Relaxed structures: Rb2AgCl7

Films of Rb2AgCl7 with (010) faces were cut to different thicknesses. Each has the bulk's composition, and bare surfaces. Indices refer to the conventional cell of the ordered crystal (C2/m). The in-plane lattice was held at the bulk's, and all atoms relaxed.

Rb2AgCl7 (C2/m), relaxed in r2SCAN+D3(BJ)-ATM:
{"group": "C2/m", "cell": {"a": 11.592, "b": 6.858, "c": 8.609, "beta": 120.47}, "sites": [["Ag", "2a", 0, 0, 0], ["Cl", "2d", 0, 0.5, 0.5], ["Cl", "4i", 0.2292, 0.5, 0.6361], ["Cl", "8j", 0.0544, 0.2388, 0.8573], ["Rb", "4i", 0.2336, 0.5, 0.2492]]}

The (010) surface of Rb2AgCl7 (C2/m), 6.9 Å film, relaxed in HSE06:
20
Lattice="10.9929 -0.5847 0 -2.6577 8.6292 0 0 0 19.6944" pbc="T T F"
Cl 3.902 2.402 6.581
Cl 4.433 5.642 6.581
Cl 7.537 2.909 8.119
Cl -1.329 4.315 8.11
Cl 0.798 5.135 8.119
Ag 4.168 4.022 8.176
Rb 8.258 -0.294 8.419
Rb 0.077 8.339 8.419
Cl 0.179 1.586 9.845
Cl 3.989 2.436 9.85
Cl 4.346 5.608 9.85
Cl 8.156 6.458 9.845
Rb 6.902 3.732 11.275
Rb 1.433 4.313 11.275
Ag 0 0 11.518
Cl 5.496 -0.292 11.584
Cl 7.623 0.528 11.576
Cl 0.712 7.516 11.576
Cl 0.265 1.62 13.114
Cl 8.07 6.425 13.114

The (010) surface of Rb2AgCl7 (C2/m), 6.9 Å film, relaxed in PBEsol:
20
Lattice="10.3541 0.0025 0 -2.0587 8.2198 0 0 0 19.6944" pbc="T T F"
Cl 3.973 2.459 6.636
Cl 4.323 5.763 6.636
Cl 7.195 3.284 8.099
Cl -1.029 4.11 8.082
Cl 1.1 4.938 8.099
Ag 4.148 4.111 8.226
Rb 7.671 0.073 8.429
Rb 0.624 8.15 8.429
Cl 0.063 1.604 9.799
Cl 8.233 6.619 9.799
Cl 4.085 2.508 9.895
Cl 4.21 5.715 9.895
Rb 6.831 4.041 11.266
Rb 1.465 4.181 11.266
Ag 0 0 11.468
Cl 5.177 0.001 11.612
Cl 7.306 0.829 11.595
Cl 0.989 7.393 11.595
Cl 0.175 1.652 13.058
Cl 8.12 6.57 13.058

The (010) surface of Rb2AgCl7 (C2/m), 6.9 Å film, relaxed in r2SCAN:
20
Lattice="10.484 -0.1481 0 -2.2041 8.3999 0 0 0 19.6944" pbc="T T F"
Cl 3.914 2.475 6.586
Cl 4.366 5.777 6.586
Cl 7.225 3.24 8.105
Cl -1.102 4.2 8.084
Cl 1.055 5.012 8.105
Ag 4.14 4.126 8.189
Rb 7.794 -0.006 8.393
Rb 0.486 8.258 8.393
Cl 0.117 1.611 9.823
Cl 8.163 6.641 9.823
Cl 4.023 2.515 9.871
Cl 4.257 5.737 9.871
Rb 6.83 3.984 11.301
Rb 1.45 4.268 11.301
Ag 0 0 11.505
Cl 5.242 -0.074 11.611
Cl 7.399 0.738 11.589
Cl 0.881 7.514 11.589
Cl 0.226 1.651 13.108
Cl 8.054 6.6 13.108

The (010) surface of Rb2AgCl7 (C2/m), 6.9 Å film, relaxed in r2SCAN+D3(BJ)-ATM:
20
Lattice="10.4025 -0.2332 0 -2.2547 8.335 0 0 0 19.6944" pbc="T T F"
Cl 3.84 2.404 6.592
Cl 4.307 5.698 6.592
Cl 7.104 3.168 8.116
Cl -1.127 4.168 8.092
Cl 1.044 4.934 8.116
Ag 4.074 4.051 8.199
Rb 7.753 -0.042 8.374
Rb 0.395 8.143 8.374
Cl 0.128 1.608 9.813
Cl 8.02 6.494 9.813
Cl 3.946 2.443 9.882
Cl 4.201 5.659 9.882
Rb 6.723 3.859 11.321
Rb 1.424 4.243 11.321
Ag 0 0 11.495
Cl 5.201 -0.117 11.603
Cl 7.372 0.65 11.579
Cl 0.776 7.452 11.579
Cl 0.233 1.647 13.102
Cl 7.914 6.455 13.102

The (010) surface of Rb2AgCl7 (C2/m), 10.3 Å film, relaxed in r2SCAN+D3(BJ)-ATM:
30
Lattice="10.4025 -0.2332 0 -2.2547 8.335 0 0 0 23.1308" pbc="T T F"
Cl 3.823 2.402 6.48
Cl 4.325 5.7 6.48
Ag 4.074 4.051 8.081
Cl -1.127 4.168 8.233
Rb 7.804 -0.051 8.313
Cl 7.11 3.153 8.28
Cl 1.037 4.949 8.28
Rb 0.344 8.153 8.313
Cl 3.916 2.439 9.752
Cl 4.232 5.663 9.752
Cl 0.122 1.621 9.903
Cl 8.026 6.481 9.903
Cl 5.201 -0.117 11.565
Ag 0 0 11.565
Cl 7.386 0.592 11.565
Rb 6.514 3.856 11.565
Rb 1.634 4.246 11.565
Cl 0.762 7.51 11.565
Cl 0.122 1.621 13.227
Cl 8.026 6.481 13.227
Cl 3.916 2.439 13.379
Cl 4.232 5.663 13.379
Rb 7.804 -0.051 14.818
Rb 0.344 8.153 14.818
Cl 7.11 3.153 14.85
Cl -1.127 4.168 14.897
Cl 1.037 4.949 14.85
Ag 4.074 4.051 15.05
Cl 3.823 2.402 16.651
Cl 4.325 5.7 16.651

The (010) surface of Rb2AgCl7 (C2/m), 13.7 Å film, relaxed in HSE06:
40
Lattice="10.9929 -0.5847 0 -2.6577 8.6292 0 0 0 26.5672" pbc="T T F"
Cl 3.893 2.398 6.425
Cl 4.443 5.646 6.425
Ag 4.168 4.022 8.016
Rb 8.27 -0.283 8.338
Cl 7.536 2.912 8.283
Cl -1.329 4.315 8.256
Cl 0.799 5.133 8.283
Rb 0.065 8.327 8.338
Cl 3.972 2.429 9.679
Cl 4.363 5.615 9.679
Cl 0.186 1.594 9.81
Cl 8.149 6.45 9.81
Ag 0 0 11.453
Rb 6.662 3.671 11.516
Rb 1.673 4.373 11.516
Cl 5.496 -0.292 11.628
Cl 7.671 0.391 11.638
Cl 0.665 7.654 11.638
Cl 0.198 1.602 13.084
Cl 8.137 6.442 13.084
Cl 3.97 2.42 13.483
Cl 4.365 5.625 13.483
Cl 7.49 3.047 14.929
Cl -1.329 4.315 14.939
Cl 0.845 4.998 14.929
Rb 8.499 -0.234 15.051
Ag 4.168 4.022 15.114
Rb -0.163 8.278 15.051
Cl 3.981 2.428 16.757
Cl 4.354 5.617 16.757
Cl 0.196 1.593 16.888
Cl 8.14 6.452 16.888
Rb 6.891 3.72 18.229
Rb 1.444 4.324 18.229
Cl 5.496 -0.292 18.312
Cl 7.625 0.526 18.284
Cl 0.711 7.519 18.284
Ag 0 0 18.551
Cl 0.275 1.624 20.143
Cl 8.06 6.421 20.143

The (010) surface of Rb2AgCl7 (C2/m), 13.7 Å film, relaxed in PBEsol:
40
Lattice="10.3541 0.0025 0 -2.0587 8.2198 0 0 0 26.5672" pbc="T T F"
Cl 3.954 2.46 6.532
Cl 4.342 5.763 6.532
Ag 4.148 4.111 8.116
Cl -1.029 4.11 8.238
Cl 7.198 3.285 8.286
Cl 1.098 4.937 8.286
Rb 7.715 0.075 8.391
Rb 0.581 8.147 8.391
Cl 0.073 1.618 9.845
Cl 4.062 2.499 9.773
Cl 4.233 5.723 9.773
Cl 8.222 6.604 9.845
Ag 0 0 11.491
Cl 5.177 0.001 11.628
Cl 7.331 0.753 11.644
Rb 6.569 4.026 11.555
Rb 1.726 4.197 11.555
Cl 0.964 7.469 11.644
Cl 0.1 1.626 13.129
Cl 8.195 6.596 13.129
Cl 4.047 2.485 13.438
Cl 4.248 5.737 13.438
Cl 7.17 3.36 14.923
Cl -1.029 4.11 14.939
Cl 1.125 4.862 14.923
Rb 7.933 0.088 15.012
Rb 0.363 8.134 15.012
Ag 4.148 4.111 15.077
Cl 4.074 2.493 16.722
Cl 4.221 5.729 16.722
Cl 0.086 1.612 16.794
Cl 8.21 6.61 16.794
Rb 6.787 4.039 18.176
Rb 1.508 4.184 18.176
Cl 5.177 0.001 18.329
Cl 7.304 0.828 18.281
Cl 0.991 7.394 18.281
Ag 0 0 18.451
Cl 0.194 1.651 20.035
Cl 8.101 6.571 20.035

The (010) surface of Rb2AgCl7 (C2/m), 13.7 Å film, relaxed in r2SCAN:
40
Lattice="10.484 -0.1481 0 -2.2041 8.3999 0 0 0 26.5672" pbc="T T F"
Cl 3.909 2.471 6.473
Cl 4.371 5.78 6.473
Ag 4.14 4.126 8.07
Cl -1.102 4.2 8.204
Rb 7.814 0.005 8.34
Cl 7.224 3.246 8.255
Cl 1.056 5.006 8.255
Rb 0.466 8.247 8.34
Cl 4.005 2.506 9.741
Cl 4.274 5.746 9.741
Cl 0.123 1.623 9.825
Cl 8.157 6.629 9.825
Ag 0 0 11.48
Rb 6.59 3.968 11.54
Rb 1.69 4.283 11.54
Cl 5.242 -0.074 11.618
Cl 7.42 0.668 11.634
Cl 0.859 7.584 11.634
Cl 0.145 1.63 13.127
Cl 8.134 6.622 13.127
Cl 3.995 2.496 13.44
Cl 4.285 5.756 13.44
Cl 7.204 3.31 14.933
Cl -1.102 4.2 14.95
Cl 1.076 4.942 14.933
Rb 8.034 0.009 15.027
Rb 0.245 8.242 15.027
Ag 4.14 4.126 15.087
Cl 4.017 2.503 16.742
Cl 4.263 5.749 16.742
Cl 0.135 1.62 16.826
Cl 8.145 6.632 16.826
Rb 6.81 3.973 18.227
Rb 1.47 4.279 18.227
Cl 7.4 0.732 18.312
Cl 0.88 7.52 18.312
Cl 5.242 -0.074 18.363
Ag 0 0 18.497
Cl 0.231 1.654 20.095
Cl 8.049 6.597 20.095

The (010) surface of Rb2AgCl7 (C2/m), 13.7 Å film, relaxed in r2SCAN+D3(BJ)-ATM:
40
Lattice="10.4025 -0.2332 0 -2.2547 8.335 0 0 0 26.5672" pbc="T T F"
Cl 3.835 2.399 6.513
Cl 4.312 5.702 6.513
Ag 4.074 4.051 8.113
Cl -1.127 4.168 8.225
Cl 7.105 3.171 8.278
Cl 1.043 4.931 8.278
Rb 7.768 -0.032 8.354
Rb 0.38 8.134 8.354
Cl 0.13 1.621 9.842
Cl 3.932 2.435 9.785
Cl 4.216 5.667 9.785
Cl 8.018 6.481 9.842
Ag 0 0 11.497
Cl 5.201 -0.117 11.628
Cl 7.382 0.606 11.643
Rb 6.508 3.862 11.558
Rb 1.64 4.24 11.558
Cl 0.765 7.496 11.643
Cl 0.147 1.626 13.144
Cl 8.001 6.475 13.144
Cl 3.927 2.425 13.423
Cl 4.221 5.677 13.423
Cl 7.094 3.211 14.924
Cl -1.127 4.168 14.939
Cl 1.054 4.89 14.924
Rb 7.968 -0.044 15.009
Rb 0.179 8.146 15.009
Ag 4.074 4.051 15.07
Cl 3.944 2.43 16.725
Cl 4.204 5.672 16.725
Cl 0.142 1.616 16.782
Cl 8.006 6.486 16.782
Rb 6.708 3.85 18.213
Rb 1.439 4.252 18.213
Cl 5.201 -0.117 18.342
Cl 7.372 0.647 18.29
Cl 0.776 7.455 18.29
Ag 0 0 18.454
Cl 0.238 1.651 20.054
Cl 7.909 6.45 20.054
